Relaxed structures: CuAlTe2

In CuAlTe2, one Cu atom in 8 was replaced by Nb or Ir. All runs used one cell of 32 atoms, in which the atoms and the lattice relaxed.

Nb substituting for Cu in CuAlTe2 (I-42d), 1 in 8, spin-polarized, relaxed in r2SCAN (VASP):
{"group": "I-4", "cell": {"a": 8.649, "c": 23.95}, "sites": [["Al", "4e", 0, 0, 0.2523], ["Al", "4f", 0, 0.5, 0.0011], ["Al", "8g", 0.2468, 0.2471, 0.1262], ["Cu", "2a", 0, 0, 0], ["Cu", "2c", 0, 0.5, 0.25], ["Cu", "2d", 0, 0.5, 0.75], ["Cu", "8g", 0.2415, 0.751, 0.1272], ["Nb", "2b", 0, 0, 0.5], ["Te", "8g", 0.0024, 0.2554, 0.3131], ["Te", "8g", 0.0025, 0.7545, 0.0623], ["Te", "8g", 0.0042, 0.2504, 0.8105], ["Te", "8g", 0.007, 0.7388, 0.5674]]}

Nb substituting for Cu in CuAlTe2 (I-42d), 1 in 8, spin-polarized, relaxed in PBEsol (GPAW):
{"group": "I-4", "cell": {"a": 8.599, "c": 23.724}, "sites": [["Al", "4e", 0, 0, 0.252], ["Al", "4f", 0, 0.5, 0.0016], ["Al", "8g", 0.2469, 0.2476, 0.126], ["Cu", "2a", 0, 0, 0], ["Cu", "2c", 0, 0.5, 0.25], ["Cu", "2d", 0, 0.5, 0.75], ["Cu", "8g", 0.2415, 0.7507, 0.1272], ["Nb", "2b", 0, 0, 0.5], ["Te", "8g", 0.0045, 0.2575, 0.3129], ["Te", "8g", 0.0047, 0.7574, 0.0624], ["Te", "8g", 0.0064, 0.2534, 0.8108], ["Te", "8g", 0.0102, 0.7434, 0.5668]]}

Ir substituting for Cu in CuAlTe2 (I-42d), 1 in 8, relaxed in r2SCAN (VASP):
{"group": "I-4", "cell": {"a": 8.525, "c": 24.165}, "sites": [["Al", "4e", 0, 0, 0.2503], ["Al", "4f", 0, 0.5, 0], ["Al", "8g", 0.2483, 0.2489, 0.6254], ["Cu", "2a", 0, 0, 0], ["Cu", "2c", 0, 0.5, 0.25], ["Cu", "2d", 0, 0.5, 0.75], ["Cu", "8g", 0.2464, 0.751, 0.1258], ["Ir", "2b", 0, 0, 0.5], ["Te", "8g", 0.0015, 0.7543, 0.0625], ["Te", "8g", 0.0034, 0.2536, 0.8121], ["Te", "8g", 0.0046, 0.2544, 0.3124], ["Te", "8g", 0.0092, 0.7579, 0.5635]]}

Ir substituting for Cu in CuAlTe2 (I-42d), 1 in 8, relaxed in PBEsol (GPAW):
{"group": "I-4", "cell": {"a": 8.474, "c": 24.011}, "sites": [["Al", "4e", 0, 0, 0.2505], ["Al", "4f", 0, 0.5, 0.5001], ["Al", "8g", 0.2479, 0.249, 0.6253], ["Cu", "2a", 0, 0, 0], ["Cu", "2c", 0, 0.5, 0.25], ["Cu", "2d", 0, 0.5, 0.75], ["Cu", "8g", 0.2452, 0.7514, 0.1261], ["Ir", "2b", 0, 0, 0.5], ["Te", "8g", 0.0033, 0.7564, 0.0624], ["Te", "8g", 0.0051, 0.2555, 0.812], ["Te", "8g", 0.0066, 0.2568, 0.3125], ["Te", "8g", 0.0122, 0.7598, 0.5637]]}
